Relaxed structures: CoCrFeO4

One point defect at a time was put into CoCrFeO4: Co-on-Cr antisite; O interstitial. The perfect cell has 28 atoms. Its lattice was held, and the atoms relaxed.

A neutral Co-on-Cr antisite in CoCrFeO4 (Imma), 28-atom cell, spin-polarized, not the ground state, relaxed in r2SCAN:
{"group": "P2/m", "cell": {"a": 5.923, "b": 5.87, "c": 8.422, "beta": 90.0}, "sites": [["Co", "1a", 0, 0, 0], ["Co", "4o", 0.2471, 0.2495, 0.7526], ["Cr", "1d", 0.5, 0, 0], ["Cr", "1f", 0, 0.5, 0.5], ["Cr", "1h", 0.5, 0.5, 0.5], ["Fe", "2m", 0.2509, 0, 0.371], ["Fe", "2n", 0.253, 0.5, 0.1294], ["O", "2m", 0.0153, 0, 0.7552], ["O", "2m", 0.4937, 0, 0.7644], ["O", "2n", 0.0049, 0.5, 0.7357], ["O", "2n", 0.4844, 0.5, 0.7353], ["O", "4o", 0.2503, 0.2697, 0.5007], ["O", "4o", 0.2589, 0.2367, 0.9984]]}

A neutral Co-on-Cr antisite in CoCrFeO4 (Imma), 28-atom cell, spin-polarized, not the ground state, relaxed in PBEsol (doubtful):
{"group": "P2/m", "cell": {"a": 5.833, "b": 5.73, "c": 8.132, "beta": 90.0}, "sites": [["Co", "1a", 0, 0, 0], ["Co", "4o", 0.2488, 0.2491, 0.7509], ["Cr", "1d", 0.5, 0, 0], ["Cr", "1f", 0, 0.5, 0.5], ["Cr", "1h", 0.5, 0.5, 0.5], ["Fe", "2m", 0.2476, 0, 0.3662], ["Fe", "2n", 0.2502, 0.5, 0.1267], ["O", "2m", 0.0271, 0, 0.7647], ["O", "2m", 0.4734, 0, 0.758], ["O", "2n", 0.0263, 0.5, 0.7434], ["O", "2n", 0.4726, 0.5, 0.7436], ["O", "4o", 0.2445, 0.2279, 0.9885], ["O", "4o", 0.2495, 0.2674, 0.5123]]}

A neutral O interstitial in CoCrFeO4 (Imma), 28-atom cell, spin-polarized, not the ground state, relaxed in PBEsol (doubtful):
29
Lattice="-5.7297 0 0 0 -5.8333 0 0 0 8.1316" pbc="T T T"
Cr 0 -0.124 0.019
Cr 0 -3.079 0.077
O -4.381 -4.507 0.158
O -1.349 -4.507 0.158
Fe -2.865 -1.483 1.001
O 0 -5.743 1.992
Co -4.284 -4.422 2.03
Co -1.446 -4.422 2.03
O -2.865 -3.083 2.041
O 0 -3.134 2.02
O -2.865 -5.719 2.069
Fe 0 -1.515 2.99
O -4.153 -4.338 3.923
O -1.576 -4.338 3.923
Cr -2.865 -5.793 4.039
Cr -2.865 -2.862 4.012
O -4.16 -1.383 4.102
O -1.57 -1.383 4.102
Fe 0 -4.746 4.832
O 0 -2.454 5.629
O -2.865 -2.721 5.975
Co -4.277 -1.405 6.034
Co -1.453 -1.405 6.034
O -2.865 -0.092 6.057
O 0 -0.22 6.189
O 0 -3.652 6.384
Fe -2.865 -4.313 7.087
O -4.424 -1.598 7.969
O -1.305 -1.598 7.969

A neutral O interstitial in CoCrFeO4 (Imma), 28-atom cell, spin-polarized, not the ground state, relaxed in r2SCAN (second run):
29
Lattice="-5.8687 0 0 0 -5.9233 0 0 0 8.4207" pbc="T T T"
O -4.499 -4.537 0.071
O -1.37 -4.537 0.071
Cr 0 -3.066 0.104
Fe -2.934 -1.537 1.057
O 0 -3.059 2.049
O 0 -0.013 2.002
Co -4.394 -4.505 2.097
Co -1.474 -4.505 2.097
O -2.934 -3.066 2.182
O -2.934 -0.011 2.157
Fe 0 -1.537 3.142
O -4.27 -4.469 4.147
O -1.599 -4.469 4.147
O -4.237 -1.458 4.132
O -1.632 -1.458 4.132
Cr -2.934 -0.004 4.133
Cr -2.934 -2.968 4.177
Fe 0 -4.684 5.144
O 0 -2.525 5.647
O -2.934 -5.922 6.174
O -2.934 -2.937 6.182
Co -4.316 -1.445 6.274
Co -1.553 -1.445 6.274
O 0 -0.13 6.447
O 0 -3.543 6.654
Fe -2.934 -4.432 7.354
O -4.52 -1.583 8.373
O -1.349 -1.583 8.373
Cr 0 -0.092 8.415
